Relaxed structures: Ga4Se3S

The amount of Si in Ga4Se3S was varied, by putting it in place of one Ga atom (site 3 of 4) in cells of 32 and 8 atoms. In each cell the atoms and the lattice relaxed.

Si substituting for Ga (site 3 of 4) in Ga4Se3S (P3m1), 6.25% Si, relaxed in PBE+D3(BJ) (GPAW):
{"group": "P3m1", "cell": {"a": 7.477, "c": 15.696}, "sites": [["Ga", "1a", 0, 0, 0.1665], ["Ga", "1a", 0, 0, 0.3232], ["Ga", "1c", "2/3", "1/3", 0.6787], ["Ga", "3d", 0.1599, 0.3197, 0.829], ["Ga", "3d", 0.1629, 0.3258, 0.6733], ["Ga", "3d", 0.5003, 0.0006, 0.1665], ["Ga", "3d", 0.5003, 0.0007, 0.3231], ["S", "1c", "2/3", "1/3", 0.1001], ["S", "3d", 0.1668, 0.3336, 0.1002], ["Se", "1a", 0, 0, 0.592], ["Se", "1a", 0, 0, 0.9139], ["Se", "1c", "2/3", "1/3", 0.4003], ["Se", "3d", 0.1669, 0.3337, 0.3998], ["Se", "3d", 0.5014, 0.0028, 0.6008], ["Se", "3d", 0.5037, 0.0073, 0.9038], ["Si", "1c", "2/3", "1/3", 0.836]]}

Si substituting for Ga (site 3 of 4) in Ga4Se3S (P3m1), 25% Si, spin-polarized, relaxed in PBE+D3(BJ) (GPAW):
8
Lattice="3.7774 0 0 -1.8887 3.2714 0 0 0 15.4122" pbc="T T T"
S 0 0 1.496
Ga 1.889 1.09 2.515
Ga 1.889 1.09 4.974
Se 0 0 6.161
Se 1.889 1.09 9.29
Ga 0 0 10.464
Si 0 0 12.884
Se 1.889 1.09 13.864
